Relaxed structures: MgC2

Biaxial strain was applied to MgC2 in the (110) plane. Positive strain is tensile. The atoms and the rest of the lattice relaxed, so that the only stress is the imposed one.

MgC2 (P42/mnm), -0.75% biaxial strain in the (110) plane, relaxed in HSE06 (VASP):
{"group": "Cmmm", "cell": {"a": 5.51, "b": 5.563, "c": 4.905}, "sites": [["C", "4h", 0.1127, 0, 0.5], ["C", "4i", 0, 0.3882, 0], ["Mg", "2a", 0, 0, 0], ["Mg", "2c", 0, 0.5, 0.5]]}

MgC2 (P42/mnm), -0.75% biaxial strain in the (110) plane, relaxed in PBEsol (VASP):
{"group": "Cmmm", "cell": {"a": 5.505, "b": 5.557, "c": 4.866}, "sites": [["C", "4h", 0.1138, 0, 0.5], ["C", "4i", 0, 0.3871, 0], ["Mg", "2a", 0, 0, 0], ["Mg", "2c", 0, 0.5, 0.5]]}

MgC2 (P42/mnm), -0.75% biaxial strain in the (110) plane, relaxed in r2SCAN (VASP):
{"group": "Cmmm", "cell": {"a": 5.519, "b": 5.573, "c": 4.885}, "sites": [["C", "4h", 0.1128, 0, 0.5], ["C", "4i", 0, 0.3881, 0], ["Mg", "2a", 0, 0, 0], ["Mg", "2c", 0, 0.5, 0.5]]}

MgC2 (P42/mnm), +0.75% biaxial strain in the (110) plane, relaxed in HSE06 (VASP):
{"group": "Cmmm", "cell": {"a": 5.54, "b": 5.593, "c": 4.979}, "sites": [["C", "4g", 0.1122, 0.5, 0], ["C", "4j", 0, 0.1114, 0.5], ["Mg", "2a", 0, 0, 0], ["Mg", "2c", 0, 0.5, 0.5]]}

MgC2 (P42/mnm), +0.75% biaxial strain in the (110) plane, relaxed in PBEsol (VASP):
{"group": "Cmmm", "cell": {"a": 5.536, "b": 5.588, "c": 4.94}, "sites": [["C", "4g", 0.1133, 0.5, 0], ["C", "4j", 0, 0.1124, 0.5], ["Mg", "2a", 0, 0, 0], ["Mg", "2c", 0, 0.5, 0.5]]}

MgC2 (P42/mnm), +0.75% biaxial strain in the (110) plane, relaxed in r2SCAN (VASP):
{"group": "Cmmm", "cell": {"a": 5.55, "b": 5.603, "c": 4.958}, "sites": [["C", "4g", 0.1124, 0.5, 0], ["C", "4j", 0, 0.1115, 0.5], ["Mg", "2a", 0, 0, 0], ["Mg", "2c", 0, 0.5, 0.5]]}

MgC2 (P42/mnm), +1.5% biaxial strain in the (110) plane, relaxed in HSE06 (VASP):
{"group": "Cmmm", "cell": {"a": 5.529, "b": 5.635, "c": 5.016}, "sites": [["C", "4g", 0.1125, 0.5, 0], ["C", "4j", 0, 0.1107, 0.5], ["Mg", "2a", 0, 0, 0], ["Mg", "2c", 0, 0.5, 0.5]]}

MgC2 (P42/mnm), +1.5% biaxial strain in the (110) plane, relaxed in PBEsol (VASP):
{"group": "Cmmm", "cell": {"a": 5.526, "b": 5.63, "c": 4.976}, "sites": [["C", "4g", 0.1135, 0.5, 0], ["C", "4j", 0, 0.1117, 0.5], ["Mg", "2a", 0, 0, 0], ["Mg", "2c", 0, 0.5, 0.5]]}

MgC2 (P42/mnm), +1.5% biaxial strain in the (110) plane, relaxed in r2SCAN (VASP):
{"group": "Cmmm", "cell": {"a": 5.538, "b": 5.645, "c": 4.995}, "sites": [["C", "4g", 0.1126, 0.5, 0], ["C", "4j", 0, 0.1108, 0.5], ["Mg", "2a", 0, 0, 0], ["Mg", "2c", 0, 0.5, 0.5]]}

MgC2 (P42/mnm), +1.5% biaxial strain in the (110) plane, other dimensions held, relaxed in HSE06 (VASP):
{"group": "Cmmm", "cell": {"a": 5.552, "b": 5.635, "c": 5.016}, "sites": [["C", "4g", 0.1121, 0.5, 0], ["C", "4j", 0, 0.1107, 0.5], ["Mg", "2a", 0, 0, 0], ["Mg", "2c", 0, 0.5, 0.5]]}

MgC2 (P42/mnm), +1.5% biaxial strain in the (110) plane, other dimensions held, relaxed in PBEsol (VASP):
{"group": "Cmmm", "cell": {"a": 5.547, "b": 5.63, "c": 4.976}, "sites": [["C", "4g", 0.1131, 0.5, 0], ["C", "4j", 0, 0.1118, 0.5], ["Mg", "2a", 0, 0, 0], ["Mg", "2c", 0, 0.5, 0.5]]}

MgC2 (P42/mnm), +1.5% biaxial strain in the (110) plane, other dimensions held, relaxed in r2SCAN (VASP):
{"group": "Cmmm", "cell": {"a": 5.561, "b": 5.645, "c": 4.995}, "sites": [["C", "4g", 0.1122, 0.5, 0], ["C", "4j", 0, 0.1108, 0.5], ["Mg", "2a", 0, 0, 0], ["Mg", "2c", 0, 0.5, 0.5]]}
